MgMnSeTe (Pm)

The starting structure is that of MnSe (Fm-3m), with half of the Se replaced by Te and half of the Mn replaced by Mg in one ordered arrangement.

We optimised the atoms and lattice with plane-wave PBEsol in VASP, keeping the symmetry. We then ran the hybrid HSE06 (VASP) on the result. For comparison we relaxed it with the machine-learned potential PET-OMat-S.

Computing times, on virtual CPUs of a shared server
Method | k-points | One run
PBEsol (VASP) | 4×7×4 | 4 min on 2 CPUs
HSE06 (VASP) | 2×4×2 | 8 min on 6 CPUs
PET-OMat-S | n/a | under 1 s on 1 CPU
One run is the wall time to compute the 8-atom cell from scratch, at fixed geometry with those k-points, plus any analysis of its bands, orbitals and charges, which differs between methods.

To within 0.02 Å, the relaxed crystal has the higher symmetry Cm. The relaxed crystal lies within 0.1 Å of the higher symmetry R3m. In a test of crystals so near a higher symmetry, about one in twenty had stopped over 1 meV per atom short of its minimum. Spin-orbit coupling is left out of the properties listed below, though the crystal holds Te. The formation energy's elemental references include antiferromagnetic fcc Mn. Bulk MgMnSeTe was computed with one antiparallel order, which can lower its symmetry. At its relaxed geometry under PBEsol, the parallel order ends about 40 meV per magnetic atom higher, and no other order was tried.

Monoclinic, Pm (No. 6), with a = 6.869 Å, b = 3.949 Å, c = 6.873 Å, β = 109.6°
Mg 1b (0.992, 1/2, 0.477), 1a (0.492, 0, 0.477)
Mn 1a (0.007, 0, 0.016), 1b (0.507, 1/2, 0.016)
Se 1a (0.745, 0, 0.244), 1b (0.245, 1/2, 0.244)
Te 1a (0.256, 0, 0.762), 1b (0.756, 1/2, 0.762)

Property | Method and value
Band gap (eV) | PBEsol gives 0.04, HSE06 gives 0.77
Formation energy (eV/atom) | PBEsol gives −0.543, PET-OMat-S gives −0.598
Volume per atom (Å³) | PBEsol gives 21.95, PET-OMat-S gives 23.13
Bulk modulus (GPa) | PET-OMat-S gives 55

At 0 K, PET-OMat-S finds no imaginary vibration in a supercell of 32 atoms.